Trigonal PtPdNi4 from first principles

The starting structure is that of PtAl2 (Fm-3m), with Al replaced by Ni and half of the Pt replaced by Pd in one ordered arrangement.

Method
Quantum ESPRESSO relaxed the cell in PBE, with GBRV 1.5 ultrasoft PBE pseudopotentials, cutoffs of 45 Ry for the orbitals and 360 Ry for the density, and Gaussian smearing of 0.1 eV. That geometry also served for rSCAN (VASP) and all-electron WC (FLEUR). A copy was also relaxed with the machine-learned potential PET-OMat-S.

Computing times, on virtual CPUs of a shared server
Method | k-points | One run
PBE (Quantum ESPRESSO) | 9×9×9 | 5.8 min on 8 CPUs
WC (FLEUR) | 9×9×9 | not given
rSCAN (VASP) | 9×9×9 | not given
PET-OMat-S | n/a | under 1 s on 1 CPU
One run is the wall time to compute the 6-atom cell from scratch, at fixed geometry with those k-points, plus any analysis of its bands, orbitals and charges, which differs between methods.

A machine-learned potential finds that this structure, once disturbed, distorts and gains at least 301 meV per atom. The density of states is a broadened average over interpolated bands, and can be 20% or more from the value at the Fermi level itself. The spins were started parallel, and another order may lie lower.

Structure
Trigonal, R-3m (No. 166, hexagonal axes), with a = 4.357 Å, c = 14.743 Å
Ni 6c (0, 0, 0.3314), 6c (0, 0, 0.1737)
Pd 3a (0, 0, 0)
Pt 3b (0, 0, 1/2)

Properties
Property | PBE | PET-OMat-S | rSCAN | WC
Formation energy (eV/atom) | 0.314 | 0.305 | n/a | n/a
Spin moment per atom (μB) | 0.41 | n/a | 0.62 | 0.31
Volume per atom (Å³) | 13.46 | 13.37 | n/a | n/a
Density of states at E_F (states/eV per atom) | 1.68 | n/a | 1.43 | 1.76

It has no band gap in PBE, and the states at the Fermi level are mainly Ni d. In VASP, PBE gives a spin moment per atom of 0.31 μB.

Stability
At 0 K, PET-OMat-S finds it unstable against strain. In PBE it is unstable against its elements.